Relaxed structures: TaW2N3

One point defect at a time was put into TaW2N3: Ta vacancy; W vacancy (site 1 of 2). The perfect cell has 36 atoms. Its lattice was held, and the atoms relaxed.

TaW2N3 (P31c), relaxed in PBE (VASP):
{"group": "P31c", "cell": {"a": 5.03, "c": 5.782}, "sites": [["N", "6c", 0, 0.3332, 0], ["Ta", "2b", "1/3", "2/3", 0.75], ["W", "2a", 0, 0, 0.2501], ["W", "2b", "1/3", "2/3", 0.25]]}

A neutral Ta vacancy in TaW2N3 (P31c), 36-atom cell, relaxed in PBE (VASP):
{"group": "R3", "cell": {"a": 8.712, "c": 17.345}, "sites": [["N", "9b", 0.2185, 0.7773, 0.6697], ["N", "9b", 0.2187, 0.7774, 0.4975], ["N", "9b", 0.2194, 0.1101, 0.4993], ["N", "9b", 0.2199, 0.4413, 0.8347], ["N", "9b", 0.2206, 0.1109, 0.6678], ["N", "9b", 0.2207, 0.4429, 0.9981], ["Ta", "3a", 0, 0, 0.2481], ["Ta", "3a", 0, 0, 0.5851], ["Ta", "9b", 0.0012, 0.3334, 0.4166], ["W", "3a", 0, 0, 0.0774], ["W", "3a", 0, 0, 0.4153], ["W", "3a", 0, 0, 0.757], ["W", "9b", 0.0003, 0.3349, 0.2498], ["W", "9b", 0.0013, 0.6671, 0.4167], ["W", "9b", 0.0036, 0.6674, 0.5832]]}

A neutral W vacancy (site 1 of 2) in TaW2N3 (P31c), 36-atom cell, relaxed in PBE (VASP):
{"group": "R3", "cell": {"a": 8.712, "c": 17.345}, "sites": [["N", "9b", 0.2164, 0.7796, 0.5042], ["N", "9b", 0.2167, 0.7794, 0.3299], ["N", "9b", 0.2198, 0.1088, 0.5011], ["N", "9b", 0.2205, 0.109, 0.3324], ["N", "9b", 0.2212, 0.7781, 0.6674], ["N", "9b", 0.2218, 0.4437, 0.8319], ["Ta", "3a", 0, 0, 0.2488], ["Ta", "3a", 0, 0, 0.59], ["Ta", "3a", 0, 0, 0.9114], ["Ta", "9b", 0.0038, 0.3364, 0.4166], ["W", "3a", 0, 0, 0.0815], ["W", "3a", 0, 0, 0.4185], ["W", "9b", 0.0002, 0.6654, 0.9166], ["W", "9b", 0.0017, 0.3334, 0.25], ["W", "9b", 0.0046, 0.6702, 0.0833]]}
